Relaxed structures: YbCdSn

Films of YbCdSn with (10-10) faces were cut to different thicknesses. Each has the bulk's composition, and bare surfaces. The in-plane lattice was held at the bulk's, and all atoms relaxed.

YbCdSn (P-62m), relaxed in r2SCAN:
{"group": "P-62m", "cell": {"a": 7.595, "c": 4.632}, "sites": [["Cd", "3g", 0, 0.2502, 0.5], ["Sn", "1a", 0, 0, 0], ["Sn", "2d", "1/3", "2/3", 0.5], ["Yb", "3f", 0, 0.5762, 0]]}

YbCdSn (P-62m), relaxed in PBEsol:
{"group": "P-62m", "cell": {"a": 7.475, "c": 4.603}, "sites": [["Cd", "3g", 0, 0.2482, 0.5], ["Sn", "1a", 0, 0, 0], ["Sn", "2d", "1/3", "2/3", 0.5], ["Yb", "3f", 0, 0.5734, 0]]}

The (10-10) surface of YbCdSn (P-62m), 6.5 Å film, relaxed in r2SCAN:
9
Lattice="4.6314 0 0 0 7.595 0 0 0 18.5232" pbc="T T F"
Yb 0 5.491 6.614
Sn 2.316 7.546 6.864
Cd 2.316 2.747 7.589
Yb 0 0.58 9.262
Sn 0 3.822 9.262
Cd 2.316 5.803 9.262
Cd 2.316 2.747 10.934
Sn 2.316 7.546 11.659
Yb 0 5.491 11.909

The (10-10) surface of YbCdSn (P-62m), 6.5 Å film, relaxed in PBEsol:
9
Lattice="4.6031 0 0 0 7.4755 0 0 0 18.5232" pbc="T T F"
Yb 0 5.382 6.636
Sn 2.302 7.436 6.885
Cd 2.302 2.731 7.619
Yb 0 0.56 9.262
Sn 0 3.761 9.262
Cd 2.302 5.697 9.262
Cd 2.302 2.731 10.904
Sn 2.302 7.436 11.638
Yb 0 5.382 11.887

The (10-10) surface of YbCdSn (P-62m), 12.9 Å film, relaxed in r2SCAN:
18
Lattice="4.6314 0 0 0 7.595 0 0 0 24.9971" pbc="T T F"
Yb 0 5.391 6.561
Sn 2.316 7.49 6.83
Cd 2.316 2.797 7.369
Yb 0 0.561 9.083
Cd 2.316 5.709 9.181
Sn 0 3.772 9.267
Cd 2.316 2.932 10.877
Sn 2.316 0.049 11.371
Yb 0 5.476 12.042
Yb 0 1.678 12.955
Sn 2.316 3.847 13.626
Cd 2.316 6.73 14.12
Sn 0 7.569 15.73
Cd 2.316 1.911 15.816
Yb 0 4.358 15.915
Cd 2.316 6.595 17.628
Sn 2.316 3.693 18.167
Yb 0 1.594 18.436

The (10-10) surface of YbCdSn (P-62m), 12.9 Å film, relaxed in PBEsol:
18
Lattice="4.6031 0 0 0 7.4755 0 0 0 24.9971" pbc="T T F"
Yb 0 5.299 6.64
Sn 2.302 7.39 6.883
Cd 2.302 2.762 7.501
Yb 0 0.536 9.127
Cd 2.302 5.612 9.211
Sn 0 3.712 9.319
Cd 2.302 2.889 10.899
Sn 2.302 0.046 11.379
Yb 0 5.393 12.058
Yb 0 1.655 12.939
Sn 2.302 3.784 13.618
Cd 2.302 6.627 14.098
Sn 0 7.45 15.678
Cd 2.302 1.874 15.786
Yb 0 4.274 15.87
Cd 2.302 6.499 17.496
Sn 2.302 3.652 18.115
Yb 0 1.562 18.357

The (10-10) surface of YbCdSn (P-62m), 19.4 Å film, relaxed in r2SCAN:
27
Lattice="4.6314 0 0 0 7.595 0 0 0 31.4711" pbc="T T F"
Yb 0 5.365 6.499
Sn 2.316 7.466 6.782
Cd 2.316 2.789 7.268
Yb 0 0.546 9.028
Cd 2.316 5.69 9.131
Sn 0 3.75 9.196
Cd 2.316 2.899 10.796
Sn 2.316 0.035 11.322
Yb 0 5.453 11.938
Yb 0 1.65 12.902
Sn 2.316 3.834 13.548
Cd 2.316 6.704 14.064
Sn 0 0.039 15.736
Cd 2.316 1.935 15.736
Yb 0 4.399 15.736
Cd 2.316 6.704 17.407
Sn 2.316 3.834 17.923
Yb 0 1.65 18.569
Yb 0 5.453 19.533
Sn 2.316 0.035 20.149
Cd 2.316 2.899 20.675
Sn 0 3.75 22.275
Cd 2.316 5.69 22.34
Yb 0 0.546 22.443
Cd 2.316 2.789 24.203
Sn 2.316 7.466 24.689
Yb 0 5.365 24.972

The (10-10) surface of YbCdSn (P-62m), 19.4 Å film, relaxed in PBEsol:
27
Lattice="4.6031 0 0 0 7.4755 0 0 0 31.4711" pbc="T T F"
Yb 0 5.284 6.63
Sn 2.302 7.371 6.889
Cd 2.302 2.756 7.459
Yb 0 0.523 9.13
Cd 2.302 5.597 9.216
Sn 0 3.695 9.298
Cd 2.302 2.855 10.865
Sn 2.302 0.031 11.384
Yb 0 5.376 12.016
Yb 0 1.624 12.939
Sn 2.302 3.769 13.579
Cd 2.302 6.598 14.104
Sn 0 0.029 15.736
Cd 2.302 1.884 15.736
Yb 0 4.307 15.736
Cd 2.302 6.598 17.367
Sn 2.302 3.769 17.892
Yb 0 1.624 18.532
Yb 0 5.376 19.455
Sn 2.302 0.031 20.087
Cd 2.302 2.855 20.606
Sn 0 3.695 22.173
Yb 0 0.523 22.341
Cd 2.302 5.597 22.255
Cd 2.302 2.756 24.012
Sn 2.302 7.371 24.582
Yb 0 5.284 24.841
